Relaxed structures: PdNi4In

The amount of Cu in PdNi4In was varied, by putting it in place of one Ni atom in cells of 48, 24 and 6 atoms. In each cell the atoms and the lattice relaxed.

PdNi4In (F-43m), relaxed in PBEsol (our DFT code):
{"group": "F-43m", "cell": {"a": 6.69}, "sites": [["In", "4c", 0.25, 0.25, 0.25], ["Ni", "16e", 0.1254, 0.1254, 0.6254], ["Pd", "4a", 0, 0, 0]]}

PdNi4In (F-43m), relaxed in LDA (GPAW):
{"group": "F-43m", "cell": {"a": 6.616}, "sites": [["In", "4c", 0.25, 0.25, 0.25], ["Ni", "16e", 0.1254, 0.1254, 0.6254], ["Pd", "4a", 0, 0, 0]]}

PdNi4In (F-43m), relaxed in SCAN (VASP):
{"group": "F-43m", "cell": {"a": 6.692}, "sites": [["In", "4c", 0.25, 0.25, 0.25], ["Ni", "16e", 0.1253, 0.1253, 0.6253], ["Pd", "4a", 0, 0, 0]]}

PdNi4In (F-43m), relaxed in HSE06 (our DFT code):
{"group": "F-43m", "cell": {"a": 6.72}, "sites": [["In", "4c", 0.25, 0.25, 0.25], ["Ni", "16e", 0.1255, 0.1255, 0.6255], ["Pd", "4a", 0, 0, 0]]}

Cu substituting for Ni in PdNi4In (F-43m), 3.12% Cu, relaxed in r2SCAN (our DFT code):
{"group": "R3m", "cell": {"a": 9.503, "c": 23.266}, "sites": [["Cu", "3a", 0, 0, 0.187], ["In", "3a", 0, 0, 0.3752], ["In", "3a", 0, 0, 0.8748], ["In", "9b", 0.0006, 0.5003, 0.375], ["In", "9b", 0.168, 0.3359, 0.2086], ["Ni", "3a", 0, 0, 0.6874], ["Ni", "9b", 0.0831, 0.1663, 0.6044], ["Ni", "9b", 0.0833, 0.1666, 0.1031], ["Ni", "9b", 0.1668, 0.3336, 0.0206], ["Ni", "9b", 0.167, 0.3339, 0.5207], ["Ni", "9b", 0.1671, 0.0836, 0.7709], ["Ni", "9b", 0.1674, 0.0837, 0.2714], ["Ni", "18c", 0.0005, 0.25, 0.9376], ["Ni", "18c", 0.0007, 0.2503, 0.4376], ["Pd", "3a", 0, 0, 0.4998], ["Pd", "3a", 0, 0, 0.9995], ["Pd", "9b", 0.0001, 0.5, 0.0001], ["Pd", "9b", 0.1671, 0.3342, 0.8335]]}

Cu substituting for Ni in PdNi4In (F-43m), 3.12% Cu, relaxed in PBEsol (our DFT code):
{"group": "R3m", "cell": {"a": 9.469, "c": 23.182}, "sites": [["Cu", "3a", 0, 0, 0.187], ["In", "3a", 0, 0, 0.3751], ["In", "3a", 0, 0, 0.8749], ["In", "9b", 0.0005, 0.5003, 0.375], ["In", "9b", 0.1679, 0.3358, 0.2085], ["Ni", "3a", 0, 0, 0.6873], ["Ni", "9b", 0.0831, 0.1663, 0.6043], ["Ni", "9b", 0.0833, 0.1666, 0.1032], ["Ni", "9b", 0.1669, 0.3338, 0.0206], ["Ni", "9b", 0.167, 0.334, 0.5207], ["Ni", "9b", 0.1671, 0.0836, 0.7709], ["Ni", "9b", 0.1674, 0.0837, 0.2713], ["Ni", "18c", 0.0004, 0.25, 0.9376], ["Ni", "18c", 0.0006, 0.2503, 0.4377], ["Pd", "3a", 0, 0, 0.4998], ["Pd", "3a", 0, 0, 0.9996], ["Pd", "9b", 0.0001, 0.5001, 0.0001], ["Pd", "9b", 0.1669, 0.3339, 0.8335]]}

Cu substituting for Ni in PdNi4In (F-43m), 3.12% Cu, relaxed in HSE06 (our DFT code):
{"group": "R3m", "cell": {"a": 9.514, "c": 23.287}, "sites": [["Cu", "3a", 0, 0, 0.8132], ["In", "3a", 0, 0, 0.1252], ["In", "3a", 0, 0, 0.6248], ["In", "9b", 0.0038, 0.5019, 0.1247], ["In", "9b", 0.1672, 0.3343, 0.9583], ["Ni", "3a", 0, 0, 0.3126], ["Ni", "9b", 0.0006, 0.5003, 0.3128], ["Ni", "9b", 0.0009, 0.5005, 0.8126], ["Ni", "9b", 0.0835, 0.167, 0.229], ["Ni", "9b", 0.0839, 0.1678, 0.7283], ["Ni", "9b", 0.1662, 0.0831, 0.3955], ["Ni", "9b", 0.1669, 0.0835, 0.8976], ["Ni", "18c", 0.084, 0.4169, 0.729], ["Ni", "18c", 0.084, 0.4164, 0.229], ["Pd", "3a", 0, 0, 0.0007], ["Pd", "3a", 0, 0, 0.5002], ["Pd", "9b", 0.0024, 0.5012, 0.4998], ["Pd", "9b", 0.1667, 0.3334, 0.3333]]}

Cu substituting for Ni in PdNi4In (F-43m), 6.25% Cu, relaxed in r2SCAN (our DFT code):
{"group": "R3m", "cell": {"a": 9.512, "c": 11.639}, "sites": [["Cu", "3a", 0, 0, 0.6259], ["In", "3a", 0, 0, 0.2499], ["In", "9b", 0.1677, 0.3353, 0.5829], ["Ni", "9b", 0.0834, 0.1667, 0.7935], ["Ni", "9b", 0.1672, 0.3343, 0.9587], ["Ni", "9b", 0.1674, 0.0837, 0.4572], ["Ni", "18c", 0.0006, 0.2501, 0.1246], ["Pd", "3a", 0, 0, 0.0014], ["Pd", "9b", 0.1671, 0.3342, 0.3327]]}

Cu substituting for Ni in PdNi4In (F-43m), 6.25% Cu, relaxed in PBEsol (our DFT code):
{"group": "R3m", "cell": {"a": 9.479, "c": 11.597}, "sites": [["Cu", "3a", 0, 0, 0.6259], ["In", "3a", 0, 0, 0.25], ["In", "9b", 0.1676, 0.3353, 0.5829], ["Ni", "9b", 0.0833, 0.1667, 0.7933], ["Ni", "9b", 0.1672, 0.3343, 0.9587], ["Ni", "9b", 0.1674, 0.0837, 0.4574], ["Ni", "18c", 0.0006, 0.2501, 0.1246], ["Pd", "3a", 0, 0, 0.0013], ["Pd", "9b", 0.1669, 0.3337, 0.3328]]}

Cu substituting for Ni in PdNi4In (F-43m), 6.25% Cu, relaxed in HSE06 (our DFT code):
{"group": "R3m", "cell": {"a": 9.525, "c": 11.655}, "sites": [["Cu", "3a", 0, 0, 0.6262], ["In", "3a", 0, 0, 0.25], ["In", "9b", 0.1681, 0.3362, 0.5826], ["Ni", "9b", 0.0836, 0.1671, 0.7946], ["Ni", "9b", 0.1674, 0.3349, 0.9587], ["Ni", "9b", 0.1677, 0.0839, 0.4565], ["Ni", "18c", 0.0008, 0.2498, 0.1245], ["Pd", "3a", 0, 0, 0.0017], ["Pd", "9b", 0.1678, 0.3357, 0.3326]]}

Cu substituting for Ni in PdNi4In (F-43m), 25% Cu, relaxed in r2SCAN (our DFT code):
6
Lattice="0 3.3759 3.3759 3.3768 -0.0009 3.3768 3.3759 3.3759 0" pbc="T T T"
Ni 2.533 2.529 2.533
Ni 4.223 4.219 2.533
Pd 3.376 0 3.376
Cu 4.227 2.525 4.227
Ni 2.533 4.219 4.223
In 5.055 5.072 5.055

Cu substituting for Ni in PdNi4In (F-43m), 25% Cu, relaxed in PBEsol (our DFT code):
6
Lattice="0 3.364 3.364 3.3623 0.0017 3.3623 3.364 3.364 0" pbc="T T T"
Ni 2.523 2.521 2.523
Ni 4.207 4.205 2.523
Pd 3.361 0.003 3.361
Cu 4.209 2.519 4.209
Ni 2.523 4.205 4.207
In 5.036 5.056 5.036

Cu substituting for Ni in PdNi4In (F-43m), 25% Cu, relaxed in LDA (GPAW):
6
Lattice="0 3.3262 3.3262 3.3261 0.0001 3.3261 3.3262 3.3262 0" pbc="T T T"
Ni 2.495 2.492 2.495
Ni 4.161 4.157 2.495
Pd 3.325 0.001 3.325
Cu 4.164 2.489 4.164
Ni 2.495 4.157 4.161
In 4.98 4.998 4.98

Cu substituting for Ni in PdNi4In (F-43m), 25% Cu, relaxed in SCAN (VASP):
6
Lattice="0 3.3611 3.3611 3.3621 -0.0011 3.3621 3.3611 3.3611 0" pbc="T T T"
Ni 2.522 2.518 2.522
Ni 4.204 4.2 2.522
Pd 3.359 0.002 3.359
Cu 4.21 2.512 4.21
Ni 2.522 4.2 4.204
In 5.035 5.049 5.035

Cu substituting for Ni in PdNi4In (F-43m), 25% Cu, relaxed in HSE06 (our DFT code):
6
Lattice="0 3.3783 3.3783 3.3938 -0.0156 3.3938 3.3783 3.3783 0" pbc="T T T"
Ni 2.541 2.527 2.541
Ni 4.23 4.216 2.541
Pd 3.382 6.753 3.382
Cu 4.243 2.513 4.243
Ni 2.541 4.216 4.23
In 5.065 5.07 5.065
